Relaxed structures: InGaAl2P4

The amount of Si in InGaAl2P4 was varied, by putting it in place of one P atom (next to 4 Al) in cells of 32 and 8 atoms. In each cell the atoms and the lattice relaxed.

Si substituting for P (next to 4 Al) in InGaAl2P4 (P3m1), 6.25% Si, relaxed in PBEsol (VASP):
{"group": "P3m1", "cell": {"a": 7.843, "c": 13.025}, "sites": [["Al", "1a", 0, 0, 0.4968], ["Al", "1c", "2/3", "1/3", 0.7407], ["Al", "3d", 0.0016, 0.5008, 0.4996], ["Al", "3d", 0.1684, 0.3368, 0.7443], ["Ga", "1c", "2/3", "1/3", 0.2601], ["Ga", "3d", 0.1672, 0.3344, 0.2572], ["In", "1a", 0, 0, 0.0021], ["In", "3d", 0.5013, 0.0026, 0.005], ["P", "1a", 0, 0, 0.1977], ["P", "1c", "2/3", "1/3", 0.4421], ["P", "1c", "2/3", "1/3", 0.923], ["P", "3d", 0.0009, 0.5004, 0.683], ["P", "3d", 0.1673, 0.3346, 0.4382], ["P", "3d", 0.1685, 0.337, 0.9258], ["P", "3d", 0.5009, 0.0017, 0.1989], ["Si", "1a", 0, 0, 0.6817]]}

Si substituting for P (next to 4 Al) in InGaAl2P4 (P3m1), 25% Si, spin-polarized, relaxed in PBEsol (VASP):
8
Lattice="-1.953 -3.3828 0 3.9061 0 0 0 0 13.3947" pbc="T T T"
In 1.953 -1.128 0.124
P 1.953 -1.128 2.652
Ga 0 -2.255 3.43
P 0 -2.255 5.788
Al 1.953 -1.128 6.577
Si 1.953 -1.128 9.042
Al 0 -2.255 10.143
P 0 -2.255 12.476
